Relaxed structures: UNi4In

In UNi4In, every U atom was replaced by Sc, Zr or Gd. Each began in the structure of UNi4In, and the atoms and the lattice relaxed within its symmetry.

UNi4In (F-43m), spin-polarized, relaxed in PBEsol+U (our DFT code):
{"group": "F-43m", "cell": {"a": 6.922}, "sites": [["In", "4c", 0.25, 0.25, 0.25], ["Ni", "16e", 0.1243, 0.1243, 0.6243], ["U", "4a", 0, 0, 0]]}

UNi4In (F-43m), spin-polarized, relaxed in r2SCAN (VASP) (doubtful):
{"group": "F-43m", "cell": {"a": 7.002}, "sites": [["In", "4d", 0.25, 0.25, 0.75], ["Ni", "16e", 0.1244, 0.1244, 0.3756], ["U", "4a", 0, 0, 0]]}

ScNi4In (F-43m), relaxed in PBEsol (VASP):
{"group": "F-43m", "cell": {"a": 6.807}, "sites": [["In", "4c", 0.25, 0.25, 0.25], ["Ni", "16e", 0.1246, 0.1246, 0.6246], ["Sc", "4a", 0, 0, 0]]}

ScNi4In (F-43m), relaxed in PBEsol+U (our DFT code):
{"group": "F-43m", "cell": {"a": 6.804}, "sites": [["In", "4c", 0.25, 0.25, 0.25], ["Ni", "16e", 0.1246, 0.1246, 0.6246], ["Sc", "4a", 0, 0, 0]]}

ZrNi4In (F-43m), relaxed in PBEsol (VASP):
{"group": "F-43m", "cell": {"a": 6.831}, "sites": [["In", "4c", 0.25, 0.25, 0.25], ["Ni", "16e", 0.1249, 0.1249, 0.6249], ["Zr", "4a", 0, 0, 0]]}

ZrNi4In (F-43m), relaxed in PBEsol+U (our DFT code):
{"group": "F-43m", "cell": {"a": 6.829}, "sites": [["In", "4c", 0.25, 0.25, 0.25], ["Ni", "16e", 0.1249, 0.1249, 0.6249], ["Zr", "4a", 0, 0, 0]]}

GdNi4In (F-43m), spin-polarized, relaxed in PBEsol+U (our DFT code):
{"group": "F-43m", "cell": {"a": 6.976}, "sites": [["Gd", "4a", 0, 0, 0], ["In", "4c", 0.25, 0.25, 0.25], ["Ni", "16e", 0.1239, 0.1239, 0.6239]]}

GdNi4In (F-43m), held on the lattice of UNi4In, spin-polarized, relaxed in PBEsol (VASP):
{"group": "F-43m", "cell": {"a": 6.918}, "sites": [["Gd", "4a", 0, 0, 0], ["In", "4d", 0.25, 0.25, 0.75], ["Ni", "16e", 0.124, 0.124, 0.376]]}

GdNi4In (F-43m), held on the lattice of UNi4In, spin-polarized, relaxed in PBEsol+U (our DFT code):
{"group": "F-43m", "cell": {"a": 6.922}, "sites": [["Gd", "4a", 0, 0, 0], ["In", "4c", 0.25, 0.25, 0.25], ["Ni", "16e", 0.1239, 0.1239, 0.6239]]}
